Relaxed structures: C2H6O2S

In C2H6O2S, every C atom was replaced by Si or Ge. Each began in the structure of C2H6O2S, and the atoms and the lattice relaxed within its symmetry.

C2H6O2S (Cmcm), relaxed in HSE06+D3 (VASP) (doubtful: two programs disagree under rVV10):
{"group": "Cmcm", "cell": {"a": 7.083, "b": 7.927, "c": 7.183}, "sites": [["C", "8f", 0, 0.2838, 0.0586], ["H", "8f", 0, 0.2056, 0.5661], ["H", "16h", 0.1264, 0.3615, 0.0649], ["O", "8g", 0.1726, 0.0518, 0.25], ["S", "4c", 0, 0.1476, 0.25]]}

C2H6O2S (Cmcm), relaxed in rVV10 (our DFT code) (doubtful: two programs disagree under rVV10):
{"group": "Cmcm", "cell": {"a": 7.05, "b": 7.896, "c": 7.164}, "sites": [["C", "8f", 0, 0.2838, 0.0543], ["H", "8f", 0, 0.2042, 0.571], ["H", "16h", 0.128, 0.3621, 0.0614], ["O", "8g", 0.1777, 0.0459, 0.25], ["S", "4c", 0, 0.1444, 0.25]]}

C2H6O2S (Cmcm), relaxed in r2SCAN+D3(BJ) (our DFT code) (doubtful: two programs disagree under rVV10):
{"group": "Cmcm", "cell": {"a": 7.054, "b": 7.906, "c": 7.097}, "sites": [["C", "8f", 0, 0.2828, 0.0551], ["H", "8f", 0, 0.2039, 0.5706], ["H", "16h", 0.127, 0.3605, 0.0616], ["O", "8g", 0.1751, 0.0484, 0.25], ["S", "4c", 0, 0.1454, 0.25]]}

Si2H6O2S (Cmcm), unstable to distortion according to a learned potential, relaxed in HSE06+D3 (VASP) (doubtful: two programs disagree under rVV10):
{"group": "Cmcm", "cell": {"a": 7.663, "b": 9.44, "c": 8.423}, "sites": [["H", "8f", 0, 0.1896, 0.5989], ["H", "16h", 0.1596, 0.3724, 0.0553], ["O", "8g", 0.1623, 0.0633, 0.25], ["S", "4c", 0, 0.1433, 0.25], ["Si", "8f", 0, 0.2863, 0.0385]]}

Si2H6O2S (Cmcm), unstable to distortion according to a learned potential, relaxed in rVV10 (our DFT code) (doubtful: two programs disagree under rVV10):
{"group": "Cmcm", "cell": {"a": 7.453, "b": 9.357, "c": 8.308}, "sites": [["H", "8f", 0, 0.1932, 0.6086], ["H", "16h", 0.165, 0.3764, 0.0532], ["O", "8g", 0.1712, 0.0585, 0.25], ["S", "4c", 0, 0.1416, 0.25], ["Si", "8f", 0, 0.2895, 0.033]]}

Si2H6O2S (Cmcm), unstable to distortion according to a learned potential, relaxed in r2SCAN+D3(BJ) (our DFT code) (doubtful: two programs disagree under rVV10):
{"group": "Cmcm", "cell": {"a": 7.516, "b": 9.398, "c": 8.325}, "sites": [["H", "8f", 0, 0.192, 0.6038], ["H", "16h", 0.1627, 0.3744, 0.0546], ["O", "8g", 0.1672, 0.0618, 0.25], ["S", "4c", 0, 0.1432, 0.25], ["Si", "8f", 0, 0.2881, 0.0363]]}
